Relaxed structures: CaYPt2

In CaYPt2, every Pt atom was replaced by Zn, Rh or Cd. Each began in the structure of CaYPt2, and the atoms and the lattice relaxed within its symmetry.

CaYPt2 (Fm-3m), relaxed in LDA (VASP):
{"group": "Fm-3m", "cell": {"a": 6.804}, "sites": [["Ca", "4a", 0, 0, 0], ["Pt", "8c", 0.25, 0.25, 0.25], ["Y", "4b", 0, 0, 0.5]]}

CaYPt2 (Fm-3m), relaxed in rMS-RPBEl (VASP):
{"group": "Fm-3m", "cell": {"a": 6.969}, "sites": [["Ca", "4a", 0, 0, 0], ["Pt", "8c", 0.25, 0.25, 0.25], ["Y", "4b", 0, 0, 0.5]]}

CaYPt2 (Fm-3m), relaxed in HSE12s+SOC (our DFT code):
{"group": "Fm-3m", "cell": {"a": 6.942}, "sites": [["Ca", "4a", 0, 0, 0], ["Pt", "8c", 0.25, 0.25, 0.25], ["Y", "4b", 0, 0, 0.5]]}

CaYZn2 (Fm-3m), relaxed in r2SCAN (our DFT code):
{"group": "Fm-3m", "cell": {"a": 7.179}, "sites": [["Ca", "4a", 0, 0, 0], ["Y", "4b", 0, 0, 0.5], ["Zn", "8c", 0.25, 0.25, 0.25]]}

CaYZn2 (Fm-3m), relaxed in PBEsol (our DFT code):
{"group": "Fm-3m", "cell": {"a": 7.097}, "sites": [["Ca", "4a", 0, 0, 0], ["Y", "4b", 0, 0, 0.5], ["Zn", "8c", 0.25, 0.25, 0.25]]}

CaYZn2 (Fm-3m), relaxed in LDA (VASP):
{"group": "Fm-3m", "cell": {"a": 6.996}, "sites": [["Ca", "4a", 0, 0, 0], ["Y", "4b", 0, 0, 0.5], ["Zn", "8c", 0.25, 0.25, 0.25]]}

CaYZn2 (Fm-3m), relaxed in rMS-RPBEl (VASP):
{"group": "Fm-3m", "cell": {"a": 7.266}, "sites": [["Ca", "4a", 0, 0, 0], ["Y", "4b", 0, 0, 0.5], ["Zn", "8c", 0.25, 0.25, 0.25]]}

CaYZn2 (Fm-3m), relaxed in r2SCAN+SOC (our DFT code):
{"group": "Fm-3m", "cell": {"a": 7.178}, "sites": [["Ca", "4a", 0, 0, 0], ["Y", "4b", 0, 0, 0.5], ["Zn", "8c", 0.25, 0.25, 0.25]]}

CaYZn2 (Fm-3m), relaxed in HSE06 (our DFT code):
{"group": "Fm-3m", "cell": {"a": 7.256}, "sites": [["Ca", "4a", 0, 0, 0], ["Y", "4b", 0, 0, 0.5], ["Zn", "8c", 0.25, 0.25, 0.25]]}

CaYZn2 (Fm-3m), relaxed in HSE12s+SOC (our DFT code):
{"group": "Fm-3m", "cell": {"a": 7.288}, "sites": [["Ca", "4a", 0, 0, 0], ["Y", "4b", 0, 0, 0.5], ["Zn", "8c", 0.25, 0.25, 0.25]]}

CaYRh2 (Fm-3m), relaxed in r2SCAN (our DFT code):
{"group": "Fm-3m", "cell": {"a": 6.794}, "sites": [["Ca", "4a", 0, 0, 0], ["Rh", "8c", 0.25, 0.25, 0.25], ["Y", "4b", 0, 0, 0.5]]}

CaYRh2 (Fm-3m), relaxed in PBEsol (our DFT code):
{"group": "Fm-3m", "cell": {"a": 6.728}, "sites": [["Ca", "4a", 0, 0, 0], ["Rh", "8c", 0.25, 0.25, 0.25], ["Y", "4b", 0, 0, 0.5]]}

CaYRh2 (Fm-3m), relaxed in LDA (VASP):
{"group": "Fm-3m", "cell": {"a": 6.654}, "sites": [["Ca", "4a", 0, 0, 0], ["Rh", "8c", 0.25, 0.25, 0.25], ["Y", "4b", 0, 0, 0.5]]}

CaYRh2 (Fm-3m), relaxed in rMS-RPBEl (VASP):
{"group": "Fm-3m", "cell": {"a": 6.849}, "sites": [["Ca", "4a", 0, 0, 0], ["Rh", "8c", 0.25, 0.25, 0.25], ["Y", "4b", 0, 0, 0.5]]}

CaYRh2 (Fm-3m), relaxed in r2SCAN+SOC (our DFT code):
{"group": "Fm-3m", "cell": {"a": 6.795}, "sites": [["Ca", "4a", 0, 0, 0], ["Rh", "8c", 0.25, 0.25, 0.25], ["Y", "4b", 0, 0, 0.5]]}

CaYRh2 (Fm-3m), relaxed in HSE06 (our DFT code):
{"group": "Fm-3m", "cell": {"a": 6.794}, "sites": [["Ca", "4a", 0, 0, 0], ["Rh", "8c", 0.25, 0.25, 0.25], ["Y", "4b", 0, 0, 0.5]]}

CaYRh2 (Fm-3m), relaxed in HSE12s+SOC (our DFT code):
{"group": "Fm-3m", "cell": {"a": 6.788}, "sites": [["Ca", "4a", 0, 0, 0], ["Rh", "8c", 0.25, 0.25, 0.25], ["Y", "4b", 0, 0, 0.5]]}

CaYCd2 (Fm-3m), relaxed in r2SCAN (our DFT code):
{"group": "Fm-3m", "cell": {"a": 7.522}, "sites": [["Ca", "4a", 0, 0, 0], ["Cd", "8c", 0.25, 0.25, 0.25], ["Y", "4b", 0, 0, 0.5]]}

CaYCd2 (Fm-3m), relaxed in PBEsol (our DFT code):
{"group": "Fm-3m", "cell": {"a": 7.429}, "sites": [["Ca", "4a", 0, 0, 0], ["Cd", "8c", 0.25, 0.25, 0.25], ["Y", "4b", 0, 0, 0.5]]}

CaYCd2 (Fm-3m), relaxed in LDA (VASP):
{"group": "Fm-3m", "cell": {"a": 7.324}, "sites": [["Ca", "4a", 0, 0, 0], ["Cd", "8c", 0.25, 0.25, 0.25], ["Y", "4b", 0, 0, 0.5]]}

CaYCd2 (Fm-3m), relaxed in rMS-RPBEl (VASP):
{"group": "Fm-3m", "cell": {"a": 7.588}, "sites": [["Ca", "4a", 0, 0, 0], ["Cd", "8c", 0.25, 0.25, 0.25], ["Y", "4b", 0, 0, 0.5]]}

CaYCd2 (Fm-3m), relaxed in r2SCAN+SOC (our DFT code):
{"group": "Fm-3m", "cell": {"a": 7.519}, "sites": [["Ca", "4a", 0, 0, 0], ["Cd", "8c", 0.25, 0.25, 0.25], ["Y", "4b", 0, 0, 0.5]]}

CaYCd2 (Fm-3m), relaxed in HSE06 (our DFT code):
{"group": "Fm-3m", "cell": {"a": 7.571}, "sites": [["Ca", "4a", 0, 0, 0], ["Cd", "8c", 0.25, 0.25, 0.25], ["Y", "4b", 0, 0, 0.5]]}

CaYCd2 (Fm-3m), relaxed in HSE12s+SOC (our DFT code):
{"group": "Fm-3m", "cell": {"a": 7.592}, "sites": [["Ca", "4a", 0, 0, 0], ["Cd", "8c", 0.25, 0.25, 0.25], ["Y", "4b", 0, 0, 0.5]]}

CaYRh2 (Fm-3m), held on the lattice of CaYPt2, relaxed in r2SCAN (our DFT code):
{"group": "Fm-3m", "cell": {"a": 6.932}, "sites": [["Ca", "4a", 0, 0, 0], ["Rh", "8c", 0.25, 0.25, 0.25], ["Y", "4b", 0, 0, 0.5]]}

CaYRh2 (Fm-3m), held on the lattice of CaYPt2, relaxed in PBEsol (our DFT code):
{"group": "Fm-3m", "cell": {"a": 6.867}, "sites": [["Ca", "4a", 0, 0, 0], ["Rh", "8c", 0.25, 0.25, 0.25], ["Y", "4b", 0, 0, 0.5]]}

CaYRh2 (Fm-3m), held on the lattice of CaYPt2, relaxed in LDA (VASP):
{"group": "Fm-3m", "cell": {"a": 6.804}, "sites": [["Ca", "4a", 0, 0, 0], ["Rh", "8c", 0.25, 0.25, 0.25], ["Y", "4b", 0, 0, 0.5]]}

CaYRh2 (Fm-3m), held on the lattice of CaYPt2, relaxed in rMS-RPBEl (VASP):
{"group": "Fm-3m", "cell": {"a": 6.969}, "sites": [["Ca", "4a", 0, 0, 0], ["Rh", "8c", 0.25, 0.25, 0.25], ["Y", "4b", 0, 0, 0.5]]}

CaYRh2 (Fm-3m), held on the lattice of CaYPt2, relaxed in r2SCAN+SOC (our DFT code):
{"group": "Fm-3m", "cell": {"a": 6.926}, "sites": [["Ca", "4a", 0, 0, 0], ["Rh", "8c", 0.25, 0.25, 0.25], ["Y", "4b", 0, 0, 0.5]]}

CaYRh2 (Fm-3m), held on the lattice of CaYPt2, relaxed in HSE06 (our DFT code):
{"group": "Fm-3m", "cell": {"a": 6.945}, "sites": [["Ca", "4a", 0, 0, 0], ["Rh", "8c", 0.25, 0.25, 0.25], ["Y", "4b", 0, 0, 0.5]]}

CaYRh2 (Fm-3m), held on the lattice of CaYPt2, relaxed in HSE12s+SOC (our DFT code):
{"group": "Fm-3m", "cell": {"a": 6.942}, "sites": [["Ca", "4a", 0, 0, 0], ["Rh", "8c", 0.25, 0.25, 0.25], ["Y", "4b", 0, 0, 0.5]]}
